Pb7Se3Te4 (R-3m)

Pb7Se3Te4 was modelled from Pb7Se3Te4 (R3m; itself made from PbTe by substitution) by rearranging the Se and Te atoms into a pattern of space group R-3m.

VASP relaxed the cell in r2SCAN, with PBE PAW potentials (Se, Te, Pb_d), a 450 eV cutoff, Gaussian smearing of 0.02 eV. That geometry also served for the hybrid HSE06 (VASP). A copy was also relaxed with PBEsol (VASP).

Computing times, on virtual CPUs of a shared AMD EPYC server
Method | k-points | One run
r2SCAN (VASP) | 6×6×6 | 3.2 min on 12 CPUs
PBEsol (VASP) | 6×6×6 | 2.8 min on 6 CPUs
MS2 (VASP) | 6×6×6 | 39 min on 1 CPU
TASK (VASP) | 6×6×6 | 3.9 min on 6 CPUs
HSE06 (VASP) | 3×3×3 | 10 min on 16 CPUs
One run is the wall time to compute the 14-atom cell from scratch, at fixed geometry with those k-points, plus any analysis of its bands, orbitals and charges, which differs between methods.

Spin-orbit coupling is left out of the properties listed below, though the crystal holds Pb and Te.

The crystal is trigonal (R-3m). Its primitive cell in extended XYZ format, in Å:
14
Lattice="2.2559 3.9091 0.0013 -2.2575 3.9082 -0.0013 -0.0144 -2.6058 25.7648" pbc="T T T"
Se -0.011 2.606 18.281
Se -0.005 2.606 7.117
Se -0.016 5.212 25.582
Te -0.01 5.212 14.636
Te -0.013 0 21.932
Te -0.006 0 10.762
Te -0.003 5.212 3.467
Pb -0.014 2.606 23.876
Pb -0.013 5.212 19.989
Pb -0.01 0 16.579
Pb -0.008 2.606 12.699
Pb -0.006 5.212 8.819
Pb -0.003 0 5.409
Pb -0.001 2.606 1.522

Property | r2SCAN | HSE06 | PBEsol
Band gap (eV) | 0.91 | 1.03 | 0.45
Formation energy (eV/atom) | −0.578 | n/a | −0.441
Volume per atom (Å³) | 32.47 | n/a | 31.18
Harmonic-mean electron mass (m_e) | n/a | n/a | 0.118

In r2SCAN the valence edge is mainly Te p, Pb s and Se p; the conduction edge is mainly Pb p. TASK in the program VASP disagrees on the band gap, giving 1.59 eV. The tight-binding model GFN1-xTB disagrees on the volume per atom, giving 28.25 Å³.

At 0 K, the machine-learned potential MACE-MPA-0 finds no imaginary vibration in a supercell of 56 atoms.